Computed properties of Bi4S3OCl4 (P3m1)

This crystal was modelled from IrSCl (Cm) by replacing 25% of the S by O in an ordered pattern, then replacing Ir by Bi.

How was it computed?
rVV10: plane-wave DFT (our DFT code), gave the structure
G0W0@r2SCAN: many-body GW (VASP), at the rVV10 geometry
r2SCAN+rVV10: meta-GGA DFT (our DFT code), relaxed for itself

Computing times, on virtual CPUs of a shared AMD EPYC server
Method | k-points | One run
rVV10 (our DFT code) | 4×4×4 | 41 s on 1 CPU
r2SCAN+rVV10 (our DFT code) | 4×4×4 | 33 s on 1 CPU
HSE06 (our DFT code) | 4×4×4 | 56 s on 4 CPUs
DD-RSH-CAM (our DFT code) | 2×2×2 | 53 s on 1 CPU
HSE06 (VASP) | 2×2×2 | not given
G0W0@r2SCAN (VASP) | 2×2×2 | not given
One run is the wall time to compute the 12-atom cell from scratch, at fixed geometry with those k-points, plus any analysis of its bands, orbitals and charges, which differs between methods. One run of DD-RSH-CAM (our DFT code) leaves out the run for its permittivity.

The G0W0@r2SCAN k-mesh misses a band edge, which was reached by a step of 0.09 eV along the rVV10 bands. Spin-orbit coupling is left out of the properties listed below, though the crystal holds Bi. The formation energy's elemental references include the S8 molecule. The geometry comes from the rVV10 functional, which tends to make lattice constants too large, by up to about 3%.

Where are the atoms?
The crystal is trigonal, P3m1 (No. 156), with a = 8.013 Å, c = 5.893 Å. Its sites are O 1c (2/3, 1/3, 0.139); S 3d (0.1704, 0.3409, 0.254); Cl 3d (0.5056, 0.0112, 0.690), 1a (0, 0, 0.722); Bi 3d (0.3497, 0.1749, 0.014), 1b (1/3, 2/3, 0.002).

What does the calculation predict?
Property | rVV10 | G0W0@r2SCAN | r2SCAN+rVV10
Band gap (eV) | 1.55 | 2.51 | 1.92
Formation energy (eV/atom) | −0.882 | n/a | −0.878
Volume per atom (Å³) | 27.30 | n/a | 26.96
Bulk modulus (GPa) | 26 | n/a | 24
Harmonic-mean hole mass (m_e) | 0.71 | n/a | 0.78

In rVV10 the gap is indirect; the valence edge is mainly S p and Cl p; the conduction edge is mainly Bi p. BEEF-vdW in the program VASP disagrees on the harmonic-mean hole mass, giving 1.15 m_e.

What is known of its stability?
At 0 K, rVV10 finds no imaginary vibration at the zone centre.